Relaxed structures: ErZn

The outermost plane of Er on both faces of a (110) film of ErZn was replaced by Y, La or Lu. The film has 6 atoms in its cell. They relaxed, at the in-plane lattice that an earlier step gave it.

A (110) film of ErZn, about 7 Å thick, spin-polarized, relaxed in PBEsol:
6
Lattice="3.5059 0 0 0 4.9581 0 0 0 17.9581" pbc="T T F"
Er 0 2.479 6.496
Zn 1.753 0 6.615
Er 0 0 8.979
Zn 1.753 2.479 8.979
Zn 1.753 0 11.343
Er 0 2.479 11.463

A (110) film of ErZn, about 7 Å thick, spin-polarized, relaxed in r2SCAN:
6
Lattice="3.5059 0 0 0 4.9581 0 0 0 17.9581" pbc="T T F"
Er 0 2.479 6.481
Zn 1.753 0 6.581
Er 0 0 8.979
Zn 1.753 2.479 8.979
Zn 1.753 0 11.377
Er 0 2.479 11.477

A (110) film of ErZn, about 7 Å thick, with Y for the outermost Er, spin-polarized, relaxed in PBEsol:
6
Lattice="3.5059 0 0 0 4.9581 0 0 0 17.9842" pbc="T T F"
Zn 1.753 0 6.587
Y 0 2.479 6.56
Er 0 0 8.992
Zn 1.753 2.479 8.992
Zn 1.753 0 11.397
Y 0 2.479 11.425

A (110) film of ErZn, about 7 Å thick, with Y for the outermost Er, spin-polarized, relaxed in r2SCAN:
6
Lattice="3.5059 0 0 0 4.9581 0 0 0 17.9842" pbc="T T F"
Y 0 2.479 6.496
Zn 1.753 0 6.579
Er 0 0 8.992
Zn 1.753 2.479 8.992
Zn 1.753 0 11.405
Y 0 2.479 11.488

A (110) film of ErZn, about 7 Å thick, with La for the outermost Er, spin-polarized, relaxed in PBEsol:
6
Lattice="3.5059 0 0 0 4.9581 0 0 0 17.9842" pbc="T T F"
La 0 2.479 6.376
Zn 1.753 0 6.605
Er 0 0 8.992
Zn 1.753 2.479 8.992
Zn 1.753 0 11.379
La 0 2.479 11.608

A (110) film of ErZn, about 7 Å thick, with La for the outermost Er, spin-polarized, relaxed in r2SCAN:
6
Lattice="3.5059 0 0 0 4.9581 0 0 0 17.9842" pbc="T T F"
La 0 2.479 6.288
Zn 1.753 0 6.607
Er 0 0 8.992
Zn 1.753 2.479 8.992
Zn 1.753 0 11.378
La 0 2.479 11.696

A (110) film of ErZn, about 7 Å thick, with Lu for the outermost Er, spin-polarized, relaxed in PBEsol:
6
Lattice="3.5059 0 0 0 4.9581 0 0 0 17.9842" pbc="T T F"
Zn 1.753 0 6.596
Lu 0 2.479 6.641
Er 0 0 8.992
Zn 1.753 2.479 8.992
Lu 0 2.479 11.343
Zn 1.753 0 11.389

A (110) film of ErZn, about 7 Å thick, with Lu for the outermost Er, spin-polarized, relaxed in r2SCAN (doubtful):
6
Lattice="3.5059 0 0 0 4.9581 0 0 0 17.9842" pbc="T T F"
Zn 1.753 0 6.575
Lu 0 2.479 6.588
Er 0 0 8.992
Zn 1.753 2.479 8.992
Zn 1.753 0 11.41
Lu 0 2.479 11.397
